W2CrO9 (Cmmm)

W2CrO9 was built from W2MoO9 (Cmmm; itself made from WO3 by substitution) by replacing Mo by Cr.

We optimised the atoms and lattice with plane-wave PBE, keeping the symmetry. For comparison we relaxed it with the machine-learned potential SevenNet-l3i5.

Computing times, on virtual CPUs of a shared Intel Xeon (Granite Rapids) server
Method | k-points | One run
PBE | 5×5×8 | 79 s on 1 CPU
r2SCAN | 5×5×8 | 44 s on 1 CPU
HSE06 | 3×3×4 | 5.3 min on 1 CPU
SevenNet-l3i5 | n/a | under 1 s on 1 CPU
One run is the wall time to compute the 12-atom cell from scratch, at fixed geometry with those k-points, plus any analysis of its bands, orbitals and charges, which differs between methods.

A machine-learned potential finds that this structure, once disturbed, distorts and gains at least 75 meV per atom. The density of states is a broadened average over interpolated bands, and can be 20% or more from the value at the Fermi level itself. The properties listed below are for a state with no moment on Cr.

Property | Method and value
Formation energy (eV/atom) | PBE gives −1.811
Volume per atom (Å³) | PBE gives 14.54, SevenNet-l3i5 gives 14.83
Bulk modulus (GPa) | SevenNet-l3i5 gives 127
Density of states within 0.4 eV of E_F (states/eV per atom) | PBE gives 0.23

It has no band gap in PBE, and the states at the Fermi level are mainly O p and Cr d.

At 0 K, SevenNet-l3i5 finds it unstable, with imaginary vibration at the zone centre (down to 444i cm⁻¹).

The crystal is orthorhombic, Cmmm (No. 65), with a = 7.419 Å, b = 12.434 Å, c = 3.783 Å. Its sites are O 4i (0, 0.2098, 0), 8p (0.330, 0.1044, 0), 4f (1/4, 1/4, 1/2), 2c (0, 1/2, 1/2); Cr 2b (0, 1/2, 0); W 4e (1/4, 1/4, 0).